Relaxed structures: Ba2HgZnO4

Biaxial strain was applied to Ba2HgZnO4 in the (100) plane. Positive strain is tensile. Indices refer to the conventional cell of the ordered crystal (P2). The atoms and the rest of the lattice relaxed, so that the only stress is the imposed one.

Ba2HgZnO4 (P2), +1.5% biaxial strain in the (100) plane, relaxed in PBE (VASP):
{"group": "P2", "cell": {"a": 7.124, "b": 6.128, "c": 10.632, "beta": 90.22}, "sites": [["Ba", "1a", 0, 0.6563, 0], ["Ba", "1b", 0, 0.1445, 0.5], ["Ba", "2e", 0.3294, 0.6798, 0.3352], ["Ba", "2e", 0.3442, 0.1765, 0.8205], ["Hg", "1d", 0.5, 0.1783, 0.5], ["Hg", "2e", 0.1483, 0.1663, 0.1556], ["O", "2e", 0.0347, 0.874, 0.2192], ["O", "2e", 0.08, 0.3989, 0.7067], ["O", "2e", 0.2803, 0.8517, 0.5616], ["O", "2e", 0.2878, 0.3936, 0.0438], ["O", "2e", 0.3655, 0.2347, 0.3321], ["O", "2e", 0.3929, 0.7369, 0.8466], ["Zn", "1c", 0.5, 0.6207, 0], ["Zn", "2e", 0.1864, 0.6878, 0.7022]]}

Ba2HgZnO4 (P2), +3% biaxial strain in the (100) plane, relaxed in PBE (VASP):
{"group": "P2", "cell": {"a": 7.021, "b": 6.218, "c": 10.789, "beta": 90.25}, "sites": [["Ba", "1a", 0, 0.6581, 0], ["Ba", "1b", 0, 0.1469, 0.5], ["Ba", "2e", 0.3285, 0.6796, 0.3377], ["Ba", "2e", 0.3451, 0.1757, 0.8199], ["Hg", "1d", 0.5, 0.1777, 0.5], ["Hg", "2e", 0.1484, 0.1668, 0.1561], ["O", "2e", 0.0364, 0.8748, 0.2172], ["O", "2e", 0.0821, 0.4011, 0.7054], ["O", "2e", 0.2799, 0.8497, 0.5635], ["O", "2e", 0.2862, 0.3891, 0.0419], ["O", "2e", 0.3645, 0.238, 0.3342], ["O", "2e", 0.3946, 0.7367, 0.8479], ["Zn", "1c", 0.5, 0.617, 0], ["Zn", "2e", 0.187, 0.6887, 0.7041]]}

Ba2HgZnO4 (P2), +4.5% biaxial strain in the (100) plane, relaxed in PBE (VASP):
{"group": "P2", "cell": {"a": 6.931, "b": 6.309, "c": 10.946, "beta": 90.31}, "sites": [["Ba", "1a", 0, 0.6597, 0], ["Ba", "1b", 0, 0.1487, 0.5], ["Ba", "2e", 0.3272, 0.6796, 0.34], ["Ba", "2e", 0.3452, 0.1753, 0.8189], ["Hg", "1d", 0.5, 0.1778, 0.5], ["Hg", "2e", 0.149, 0.167, 0.1563], ["O", "2e", 0.0379, 0.8761, 0.2154], ["O", "2e", 0.084, 0.4036, 0.7044], ["O", "2e", 0.2795, 0.8481, 0.5657], ["O", "2e", 0.2842, 0.3851, 0.0402], ["O", "2e", 0.3639, 0.2407, 0.3361], ["O", "2e", 0.3961, 0.7354, 0.8492], ["Zn", "1c", 0.5, 0.6131, 0], ["Zn", "2e", 0.1878, 0.6895, 0.7061]]}

Ba2HgZnO4 (P2), +4.5% biaxial strain in the (100) plane, other dimensions held, relaxed in PBE (VASP):
{"group": "P2", "cell": {"a": 7.237, "b": 6.309, "c": 10.946, "beta": 90.21}, "sites": [["Ba", "1a", 0, 0.6518, 0], ["Ba", "1b", 0, 0.1446, 0.5], ["Ba", "2e", 0.338, 0.6881, 0.3366], ["Ba", "2e", 0.3392, 0.1772, 0.8177], ["Hg", "1d", 0.5, 0.1924, 0.5], ["Hg", "2e", 0.1546, 0.1622, 0.1555], ["O", "2e", 0.0439, 0.8741, 0.2172], ["O", "2e", 0.0871, 0.4, 0.7046], ["O", "2e", 0.2775, 0.8504, 0.5659], ["O", "2e", 0.2824, 0.3862, 0.0419], ["O", "2e", 0.3747, 0.2432, 0.334], ["O", "2e", 0.3928, 0.7306, 0.8493], ["Zn", "1c", 0.5, 0.6152, 0], ["Zn", "2e", 0.1828, 0.6861, 0.7015]]}
